Trigonal BaNiTe2O8 from first principles

BaNiTe2O8 was built from BaNiSe2O8 (R-3) by replacing Se by Te.

How was it computed?
The geometry is from r2SCAN (VASP, 520 eV cutoff) under symmetry constraints. Single-point runs followed with the hybrid HSE06 (VASP). Values from PBEsol (VASP) follow a separate relaxation.

Computing times, on virtual CPUs of a shared Intel Xeon server
Method | k-points | One run
r2SCAN (VASP) | 5×5×5 | not given
PBEsol (VASP) | 5×5×5 | not given
MS0 (VASP) | 5×5×5 | not given
LAK (VASP) | 5×5×5 | not given
PBE0 (VASP) | 3×3×3 | not given
HSE06 (VASP) | 3×3×3 | not given
PBEsol+DMFT (w2dynamics) | 8×8×8 | 14 min on 8 CPUs
One run is the wall time to compute the 12-atom cell from scratch, at fixed geometry with those k-points, plus any analysis of its bands, orbitals and charges, which differs between methods. DMFT's k-points and times are for primitive cells, which can have fewer atoms, and one run covers its bands and all the iterations of its loop.

Spin-orbit coupling is left out of the properties listed below, though the crystal holds Te. Optical values are for the mean permittivity over polarisations, from direct transitions, broadened by 0.1 eV or more, and lack excitons, local fields and phonons. They have a k-mesh of their own (8×8×8), which can leave them a few per cent off. For HSE06 they come from the transitions of r2SCAN, all moved by the difference between the direct gaps, which can jump by a few tenths of an eV where that gap changes its k-point or its bands. The onset of absorption is not the band gap. In tests on known crystals, it was typically 23% too low in PBEsol and 8% too low in r2SCAN, but 9% too high with the hybrid HSE06. Where d or f shells are partly filled, semilocal DFT can put their empty levels several eV too low, or make an insulator a metal, and the spectrum is then far off. In tests on transparent crystals, the index at 589 nm was typically 11% too high in PBEsol and 6% too high in r2SCAN, and 3 or 4% off with the hybrid HSE06. The spins were started parallel, and another order may lie lower.

Where are the atoms?
Trigonal, R-3 (No. 148, hexagonal axes), with a = 5.168 Å, c = 22.659 Å
O 6c (0, 0, 0.3155), 18f (0.0059, 0.3507, 0.2182)
Ni 3b (0, 0, 1/2)
Te 6c (0, 0, 0.2350)
Ba 3a (0, 0, 0)

What does the calculation predict?
Property | Method and value
Band gap (eV) | r2SCAN gives 1.33, HSE06 gives 2.98, PBEsol gives 0.13
Formation energy (eV/atom) | r2SCAN gives −1.414, PBEsol gives −1.233
Spin moment per atom (μB) | r2SCAN gives 0.17, HSE06 gives 0.17, PBEsol gives 0.17
Volume per atom (Å³) | r2SCAN gives 14.56, PBEsol gives 14.12
Onset of strong absorption (10 per μm), in eV | r2SCAN gives 2.72, HSE06 gives 4.11, PBEsol gives 1.37
Reflectance at 589 nm (%) | r2SCAN gives 15.2, HSE06 gives 10.9, PBEsol gives 15.8

In r2SCAN the valence edge is mainly Ni d. In GPAW, PBEsol gives a band gap of 0.26 eV (while in VASP it gives 0.13 eV). The Bethe-Salpeter method HSE06+BSE in the program VASP has no result, as it failed a test of convergence. Dynamical mean-field theory (PBEsol+DMFT in w2dynamics; U = 8.9 eV and J = 0.93 eV on Ni d; a static U of 8 eV on O p and 2 eV on Te p) describes the paramagnet at 600 K. Such results depend on U and J, and a gap is typically 0.6 eV off. The paramagnet is an insulator, whose states are 65% Ni d just below the gap and 3% just above. It has a gap of about 2.6 eV and unscreened d moments of up to 1.8 μB.

What is known of its stability?
At 0 K, the machine-learned potential SevenNet-0 finds no imaginary vibration in a supercell of 48 atoms.